Relaxed structures: Pd

The outermost plane of Pd on both faces of a (111) film of Pd was replaced by Co, Ag or Pt. The film has 4 atoms in its cell. They relaxed, at the in-plane lattice that an earlier step gave it.

A (111) film of Pd, about 9 Å thick, relaxed in PBEsol (Quantum ESPRESSO):
4
Lattice="2.7384 0 0 -1.3692 2.3715 0 0 0 19.7196" pbc="T T F"
Pd 0 1.581 6.489
Pd 1.369 0.79 8.743
Pd 0 0 10.977
Pd 0 1.581 13.231

A (111) film of Pd, about 9 Å thick, with Co for the outermost Pd, spin-polarized, relaxed in PBEsol (Quantum ESPRESSO):
4
Lattice="2.7384 0 0 -1.3692 2.3715 0 0 0 19.7129" pbc="T T F"
Co 0 1.581 6.715
Pd 1.369 0.79 8.698
Pd 0 0 11.015
Co 0 1.581 12.998

A (111) film of Pd, about 9 Å thick, with Ag for the outermost Pd, relaxed in PBEsol (Quantum ESPRESSO):
4
Lattice="2.7384 0 0 -1.3692 2.3715 0 0 0 19.7129" pbc="T T F"
Ag 0 1.581 6.397
Pd 1.369 0.79 8.711
Pd 0 0 11.002
Ag 0 1.581 13.316

A (111) film of Pd, about 9 Å thick, with Pt for the outermost Pd, relaxed in PBEsol (Quantum ESPRESSO):
4
Lattice="2.7384 0 0 -1.3692 2.3715 0 0 0 19.7129" pbc="T T F"
Pt 0 1.581 6.475
Pd 1.369 0.79 8.745
Pd 0 0 10.968
Pt 0 1.581 13.238
